Relaxed structures: Zr5C2N3

In Zr5C2N3, one C atom in 8 was replaced by S or Cl. All runs used one cell of 40 atoms, in which the atoms and the lattice relaxed.

S substituting for C in Zr5C2N3 (R-3m), 1 in 8, relaxed in PBE:
{"group": "R3m", "cell": {"a": 6.615, "c": 40.358}, "sites": [["C", "3a", 0, 0, 0.0994], ["C", "9b", 0.1672, 0.3343, 0.2333], ["C", "9b", 0.1672, 0.3345, 0.4328], ["N", "3a", 0, 0, 0.3031], ["N", "3a", 0, 0, 0.4986], ["N", "3a", 0, 0, 0.6989], ["N", "9b", 0.0003, 0.5001, 0.3018], ["N", "9b", 0.0025, 0.5013, 0.6992], ["N", "9b", 0.1667, 0.3335, 0.8329], ["S", "3a", 0, 0, 0.9008], ["Zr", "3a", 0, 0, 0.0002], ["Zr", "3a", 0, 0, 0.2005], ["Zr", "3a", 0, 0, 0.4], ["Zr", "3a", 0, 0, 0.6], ["Zr", "3a", 0, 0, 0.799], ["Zr", "9b", 0.0011, 0.5005, 0.7988], ["Zr", "9b", 0.0018, 0.5009, 0.0004], ["Zr", "9b", 0.0196, 0.5098, 0.1984], ["Zr", "9b", 0.167, 0.334, 0.7335], ["Zr", "9b", 0.1785, 0.3571, 0.9355]]}

Cl substituting for C in Zr5C2N3 (R-3m), 1 in 8, relaxed in PBE:
{"group": "R3m", "cell": {"a": 6.614, "c": 40.386}, "sites": [["C", "3a", 0, 0, 0.0993], ["C", "9b", 0.1671, 0.3342, 0.2333], ["C", "9b", 0.1673, 0.3346, 0.4327], ["Cl", "3a", 0, 0, 0.901], ["N", "3a", 0, 0, 0.3035], ["N", "3a", 0, 0, 0.4982], ["N", "3a", 0, 0, 0.6989], ["N", "9b", 0.0012, 0.5006, 0.4998], ["N", "9b", 0.0024, 0.5012, 0.6992], ["N", "9b", 0.1673, 0.3347, 0.6349], ["Zr", "3a", 0, 0, 0.0002], ["Zr", "3a", 0, 0, 0.2007], ["Zr", "3a", 0, 0, 0.4], ["Zr", "3a", 0, 0, 0.5997], ["Zr", "3a", 0, 0, 0.7991], ["Zr", "9b", 0.0009, 0.5004, 0.7988], ["Zr", "9b", 0.0012, 0.5006, 0.0004], ["Zr", "9b", 0.0253, 0.5127, 0.1977], ["Zr", "9b", 0.1669, 0.3339, 0.7336], ["Zr", "9b", 0.1814, 0.3628, 0.9361]]}
